Relaxed structures: MgPtPd2

In MgPtPd2, one Pd atom in 16 was replaced by Ni or Cu. All runs used one cell of 32 atoms, in which the atoms and the lattice relaxed.

Ni substituting for Pd in MgPtPd2 (P4/mmm), 1 in 16, spin-polarized, relaxed in r2SCAN:
{"group": "Immm", "cell": {"a": 7.803, "b": 7.918, "c": 15.598}, "sites": [["Mg", "8l", 0, 0.2475, 0.3764], ["Mg", "8l", 0, 0.2476, 0.1265], ["Ni", "2d", 0, 0.5, 0], ["Pd", "2a", 0, 0, 0], ["Pd", "2b", 0, 0.5, 0.5], ["Pd", "2c", 0, 0, 0.5], ["Pd", "4i", 0, 0, 0.2513], ["Pd", "4j", 0, 0.5, 0.2515], ["Pd", "8k", 0.25, 0.25, 0.25], ["Pd", "8n", 0.2413, 0.2536, 0], ["Pt", "8m", 0.2411, 0.5, 0.1231], ["Pt", "8m", 0.2493, 0.5, 0.3757]]}

Ni substituting for Pd in MgPtPd2 (P4/mmm), 1 in 16, spin-polarized, relaxed in PBEsol:
{"group": "Immm", "cell": {"a": 7.781, "b": 7.878, "c": 15.438}, "sites": [["Mg", "8l", 0, 0.248, 0.3763], ["Mg", "8l", 0, 0.2484, 0.1258], ["Ni", "2d", 0, 0.5, 0], ["Pd", "2a", 0, 0, 0], ["Pd", "2b", 0, 0.5, 0.5], ["Pd", "2c", 0, 0, 0.5], ["Pd", "4i", 0, 0, 0.2518], ["Pd", "4j", 0, 0.5, 0.251], ["Pd", "8k", 0.25, 0.25, 0.25], ["Pd", "8n", 0.2432, 0.2526, 0], ["Pt", "8m", 0.2419, 0.5, 0.1229], ["Pt", "8m", 0.2497, 0.5, 0.3753]]}

Cu substituting for Pd in MgPtPd2 (P4/mmm), 1 in 16, relaxed in r2SCAN:
{"group": "Immm", "cell": {"a": 7.827, "b": 7.93, "c": 15.557}, "sites": [["Cu", "2d", 0, 0.5, 0], ["Mg", "8l", 0, 0.2481, 0.1262], ["Mg", "8l", 0, 0.2483, 0.3762], ["Pd", "2a", 0, 0, 0], ["Pd", "2b", 0, 0.5, 0.5], ["Pd", "2c", 0, 0, 0.5], ["Pd", "4i", 0, 0, 0.251], ["Pd", "4j", 0, 0.5, 0.2511], ["Pd", "8k", 0.25, 0.25, 0.25], ["Pd", "8n", 0.2431, 0.2535, 0], ["Pt", "8m", 0.2434, 0.5, 0.1233], ["Pt", "8m", 0.2495, 0.5, 0.3757]]}

Cu substituting for Pd in MgPtPd2 (P4/mmm), 1 in 16, relaxed in PBEsol:
{"group": "Immm", "cell": {"a": 7.789, "b": 7.886, "c": 15.445}, "sites": [["Cu", "2a", 0, 0, 0], ["Mg", "8l", 0, 0.2513, 0.3761], ["Mg", "8l", 0, 0.2515, 0.126], ["Pd", "2b", 0, 0.5, 0.5], ["Pd", "2c", 0, 0, 0.5], ["Pd", "2d", 0, 0.5, 0], ["Pd", "4i", 0, 0, 0.2509], ["Pd", "4j", 0, 0.5, 0.2511], ["Pd", "8k", 0.25, 0.25, 0.25], ["Pd", "8n", 0.244, 0.2471, 0], ["Pt", "8m", 0.2442, 0, 0.1233], ["Pt", "8m", 0.2498, 0, 0.3755]]}

Cu substituting for Pd in MgPtPd2 (P4/mmm), 1 in 16, relaxed in HSE06:
{"group": "Immm", "cell": {"a": 7.898, "b": 7.975, "c": 15.381}, "sites": [["Cu", "2a", 0, 0, 0], ["Mg", "8l", 0, 0.2521, 0.3759], ["Mg", "8l", 0, 0.2521, 0.1268], ["Pd", "2b", 0, 0.5, 0.5], ["Pd", "2c", 0, 0, 0.5], ["Pd", "2d", 0, 0.5, 0], ["Pd", "4i", 0, 0, 0.2517], ["Pd", "4j", 0, 0.5, 0.2503], ["Pd", "8k", 0.25, 0.25, 0.25], ["Pd", "8n", 0.243, 0.2461, 0], ["Pt", "8m", 0.2435, 0, 0.1238], ["Pt", "8m", 0.2494, 0, 0.376]]}
